Crystal record: TaAl5C4Si2 (P-3m1)

This crystal was modelled from TaTi5C4Si2 (P-3m1; itself made from Ti3C2Si by substitution) by replacing Ti by Al.

We optimised the atoms and lattice with plane-wave LDA in VASP, keeping the symmetry. We then ran LAK (VASP) on the result. For comparison we relaxed it with the machine-learned potential PET-OMat-S.

Computing times, on virtual CPUs of a shared server
Method | k-points | One run
LDA (VASP) | 13×13×2 | 4.3 min on 1 CPU
LAK (VASP) | 13×13×2 | 14 min on 2 CPUs
PET-OMat-S | n/a | under 1 s on 1 CPU
One run is the wall time to compute the 12-atom cell from scratch, at fixed geometry with those k-points, plus any analysis of its bands, orbitals and charges, which differs between methods.

A machine-learned potential finds that this structure, once disturbed, distorts and gains at least 50 meV per atom. The density of states is a broadened average over interpolated bands, and can be 20% or more from the value at the Fermi level itself. The formation energy's elemental references include diamond-cubic C.

Formation energy (eV/atom): LDA gives −0.023, PET-OMat-S gives 0.036
Volume per atom (Å³): LDA gives 11.85, PET-OMat-S gives 12.22
Bulk modulus (GPa): PET-OMat-S gives 126
Density of states within 0.4 eV of E_F (states/eV per atom): LDA gives 0.25, LAK gives 0.21

It has no band gap in LDA.

At 0 K, PET-OMat-S finds it unstable, with imaginary vibration in a supercell of 48 atoms (down to 137i cm⁻¹).

The crystal is trigonal, P-3m1 (No. 164), with a = 3.034 Å, c = 17.841 Å. Its sites are C 2d (1/3, 2/3, 0.4293), 2d (1/3, 2/3, 0.0759); Si 2c (0, 0, 0.2525); Al 2d (2/3, 1/3, 0.3776), 2d (2/3, 1/3, 0.1336), 1b (0, 0, 1/2); Ta 1a (0, 0, 0).